Relaxed structures: TiCo5Al4

In TiCo5Al4, every Al atom was replaced by Ni, Ge or Pt. Each began in the structure of TiCo5Al4, and the atoms and the lattice relaxed within its symmetry.

TiCo5Pt4 (P4/mmm), held on the lattice of TiCo5Al4, spin-polarized, relaxed in PBEsol (VASP):
{"group": "P4/mmm", "cell": {"a": 2.869, "c": 14.04}, "sites": [["Co", "1d", 0.5, 0.5, 0.5], ["Co", "2h", 0.5, 0.5, 0.0885], ["Co", "2h", 0.5, 0.5, 0.2953], ["Pt", "2g", 0, 0, 0.1942], ["Pt", "2g", 0, 0, 0.3981], ["Ti", "1a", 0, 0, 0]]}
